AgCu6 (Immm)

The starting structure is a calculated one from the Open Quantum Materials Database.

Structure relaxed by r2SCAN in our DFT code. Relaxed separately: PBEsol (our DFT code) and the machine-learned potential PET-OMat-S.

Computing times, on virtual CPUs of a shared Intel Xeon server
Method | k-points | One run
r2SCAN (our DFT code) | 14×14×14 | 2.3 min on 4 CPUs
r2SCAN (VASP) | 14×14×14 | not given
PBEsol (our DFT code) | 14×14×14 | 2.4 min on 2 CPUs
HSE06 (our DFT code) | 13×13×13 | 3.8 min on 16 CPUs
HISS (our DFT code) | 13×13×13 | 3.6 min on 16 CPUs
PET-OMat-S | n/a | under 1 s on 1 CPU
One run is the wall time to compute the 7-atom cell from scratch, at fixed geometry with those k-points, plus any analysis of its bands, orbitals and charges, which differs between methods.

The density of states is a broadened average over interpolated bands, and can be 20% or more from the value at the Fermi level itself.

The crystal is orthorhombic (Immm). Its primitive cell in POSCAR format:
AgCu6
1.0
-2.6461 0 0
0 3.474 0
1.323 -1.737 -9.3847
Cu Ag
6 1
Direct
0.8515 0.8515 0.7029
0.1485 0.1485 0.2971
0.7165 0.7165 0.433
0.2835 0.2835 0.567
0.5827 0.5827 0.1655
0.4173 0.4173 0.8345
0 0 0

Property | r2SCAN | PBEsol | PET-OMat-S
Formation energy (eV/atom) | 0.055 | 0.048 | 0.045
Volume per atom (Å³) | 12.32 | 12.14 | 12.69
Bulk modulus (GPa) | n/a | 157 | 130
Density of states at E_F (states/eV per atom) | 0.27 | 0.28 | n/a
Shear modulus (GPa) | n/a | 48 | 38
Debye temperature from elasticity (K) | n/a | 327 | 294
Highest phonon at Γ (cm⁻¹) | n/a | 247 | 233

It has no band gap in r2SCAN. It has none in HSE06 or HISS either.

At 0 K, PBEsol finds no imaginary vibration at the zone centre. In r2SCAN it is unstable against its elements.